Relaxed structures: Pb2SeTe

Films of Pb2SeTe with (11-20) faces were cut to different thicknesses. Each has the bulk's composition, and bare surfaces. Indices refer to the conventional cell of the ordered crystal (R-3m). The in-plane lattice was held at the bulk's, and all atoms relaxed.

The (11-20) surface of Pb2SeTe (R-3m), 6.7 Å film, relaxed in PBEsol (VASP):
12
Lattice="7.6753 -0.0006 0 -2.5619 7.2415 0 0 0 17.4338" pbc="T T F"
Te 3.838 0 6.444
Pb 1.11 1.791 6.624
Pb 4.004 5.45 6.624
Se -1.281 3.621 6.692
Se 0 0 8.717
Pb 5.15 1.792 8.717
Te 2.557 3.62 8.717
Pb -0.037 5.449 8.717
Se -1.281 3.621 10.742
Pb 1.11 1.791 10.81
Pb 4.004 5.45 10.81
Te 3.838 0 10.99
